Relaxed structures: VCrMnGe

One point defect at a time was put into VCrMnGe: Cr-on-V antisite; V-on-Mn antisite; V-on-Ge antisite. The perfect cell has 32 atoms. Its lattice was held, and the atoms relaxed.

A neutral Cr-on-V antisite in VCrMnGe (F-43m), 32-atom cell, spin-polarized, relaxed in r2SCAN (doubtful):
{"group": "F-43m", "cell": {"a": 11.653}, "sites": [["Cr", "4a", 0, 0, 0], ["Cr", "16e", 0.1246, 0.1246, 0.6246], ["Cr", "16e", 0.125, 0.125, 0.125], ["Ge", "4c", 0.25, 0.25, 0.25], ["Ge", "4d", 0.25, 0.25, 0.75], ["Ge", "24f", 0, 0, 0.2485], ["Mn", "16e", 0.1247, 0.1247, 0.3753], ["Mn", "16e", 0.1258, 0.1258, 0.8742], ["V", "4b", 0, 0, 0.5], ["V", "24g", 0.0004, 0.25, 0.25]]}

A neutral Cr-on-V antisite in VCrMnGe (F-43m), 32-atom cell, spin-polarized, relaxed in PBEsol (doubtful):
{"group": "F-43m", "cell": {"a": 11.518}, "sites": [["Cr", "4a", 0, 0, 0], ["Cr", "16e", 0.1238, 0.1238, 0.1238], ["Cr", "16e", 0.1251, 0.1251, 0.6251], ["Ge", "4c", 0.25, 0.25, 0.25], ["Ge", "4d", 0.25, 0.25, 0.75], ["Ge", "24f", 0, 0, 0.251], ["Mn", "16e", 0.1247, 0.1247, 0.8753], ["Mn", "16e", 0.1252, 0.1252, 0.3748], ["V", "4b", 0, 0, 0.5], ["V", "24g", 0.0001, 0.25, 0.25]]}

A neutral V-on-Mn antisite in VCrMnGe (F-43m), 32-atom cell, spin-polarized, relaxed in r2SCAN (doubtful):
{"group": "F-43m", "cell": {"a": 11.653}, "sites": [["Cr", "4c", 0.25, 0.25, 0.25], ["Cr", "4d", 0.25, 0.25, 0.75], ["Cr", "24f", 0, 0, 0.2524], ["Ge", "16e", 0.1249, 0.1249, 0.8751], ["Ge", "16e", 0.1251, 0.1251, 0.3749], ["Mn", "4b", 0, 0, 0.5], ["Mn", "24g", 0.0006, 0.25, 0.75], ["V", "4a", 0, 0, 0], ["V", "16e", 0.1252, 0.1252, 0.6252], ["V", "16e", 0.1253, 0.1253, 0.1253]]}

A neutral V-on-Mn antisite in VCrMnGe (F-43m), 32-atom cell, spin-polarized, relaxed in PBEsol:
{"group": "F-43m", "cell": {"a": 11.518}, "sites": [["Cr", "4c", 0.25, 0.25, 0.25], ["Cr", "4d", 0.25, 0.25, 0.75], ["Cr", "24f", 0, 0, 0.2485], ["Ge", "16e", 0.1248, 0.1248, 0.3752], ["Ge", "16e", 0.1268, 0.1268, 0.8732], ["Mn", "4b", 0, 0, 0.5], ["Mn", "24g", 0.0005, 0.25, 0.25], ["V", "4a", 0, 0, 0], ["V", "16e", 0.1252, 0.1252, 0.6252], ["V", "16e", 0.1276, 0.1276, 0.1276]]}

A neutral V-on-Ge antisite in VCrMnGe (F-43m), 32-atom cell, spin-polarized, relaxed in r2SCAN (doubtful):
{"group": "F-43m", "cell": {"a": 11.653}, "sites": [["Cr", "16e", 0.1248, 0.1248, 0.1248], ["Cr", "16e", 0.1275, 0.1275, 0.6275], ["Ge", "4c", 0.25, 0.25, 0.25], ["Ge", "24f", 0, 0, 0.2509], ["Mn", "16e", 0.1251, 0.1251, 0.3749], ["Mn", "16e", 0.1276, 0.1276, 0.8724], ["V", "4a", 0, 0, 0], ["V", "4b", 0, 0, 0.5], ["V", "4d", 0.25, 0.25, 0.75], ["V", "24g", 0.0027, 0.25, 0.25]]}

A neutral V-on-Ge antisite in VCrMnGe (F-43m), 32-atom cell, spin-polarized, relaxed in PBEsol (doubtful):
{"group": "F-43m", "cell": {"a": 11.518}, "sites": [["Cr", "16e", 0.1246, 0.1246, 0.1246], ["Cr", "16e", 0.1285, 0.1285, 0.6285], ["Ge", "4c", 0.25, 0.25, 0.25], ["Ge", "24f", 0, 0, 0.2504], ["Mn", "16e", 0.1249, 0.1249, 0.3751], ["Mn", "16e", 0.1277, 0.1277, 0.8723], ["V", "4a", 0, 0, 0], ["V", "4b", 0, 0, 0.5], ["V", "4d", 0.25, 0.25, 0.75], ["V", "24g", 0.0026, 0.25, 0.25]]}
